Trigonal NaBa3VO6 from first principles

The starting structure is that of NaBa3SbO6 (R-3c), with Sb replaced by V.

VASP relaxed the atoms and the lattice in PBE+U, with PBE PAW potentials (O, Na_pv, V_pv, Ba_sv_GW), a 520 eV cutoff, Gaussian smearing of 0.05 eV, U = 3.25 eV on V d and 3×3×3 k-points along the computed cell's own vectors. r2SCAN was run once at that geometry, with no U, from the same starting spins. The spins are collinear and spin–orbit coupling is left out, so no moment has an orbital part. An atom's moment is the part within a sphere round it, so the atoms' moments needn't add up to the cell's.

Computing times, on virtual CPUs of a shared Intel Xeon server
Method | k-points | Work | Runs | Total CPU time
PBE+U (VASP) | 3×3×3 | 1 cell of 22 atoms, relaxed | 3 | 33 min
r2SCAN (VASP) | 3×3×3 | 1 cell of 22 atoms, fixed geometry | 1 | 25 min
A total includes any relaxation, mostly from another method's geometry, and further runs for band edges, spin states, other properties or references, whose cells and meshes can differ.

The PBE+U formation energy is against the pure elements, each relaxed by the same method but with no U on V. It includes the fitted corrections of Wang et al. (2021) that the Materials Project uses: −0.687 eV for each O and −1.700 eV for each V. In a test on known compounds, such values lay typically 0.05 eV per atom from measured enthalpies, and over 0.18 in one case of ten. It doesn't show whether the crystal is stable against other compounds.

The crystal is trigonal, R-3c (No. 167, hexagonal axes), with a = 10.135 Å, c = 11.910 Å. These and the sites are of the conventional cell, and the computed one has 22 atoms.

Element | Site | Position | Spin moment in PBE+U (μB) | Spin moment in r2SCAN (μB)
O | 36f | 0.1642, 0.0177, 0.0951 | 0.00 | 0.00
Na | 6a | 0, 0, 1/4 | 0.00 | 0.00
V | 6b | 0, 0, 0 | 0.00 | 0.00
Ba | 18e | 0, 0.3569, 1/4 | 0.00 | 0.00

Property | Method and value
Net spin moment of the 22-atom cell | PBE+U gives 0.00 μB, r2SCAN gives 0.00 μB
Formation energy | PBE+U gives −2.773 eV/atom
Volume | PBE+U gives 16.05 Å³ per atom

In PBE+U the state given has no atom with a moment of 0.1 μB or more, and a gap at the computed k-points. Its spins started with sizes of 3 μB on V. The crystal was first relaxed from a start with parallel spins, and one other pattern of signs was then tried at that geometry. That ended with much the same moments as the first. An order that wasn't tried may lie lower. The relaxation kept the symmetry of the atoms and their starting spins. Any distortions of under 0.02 Å were then averaged out.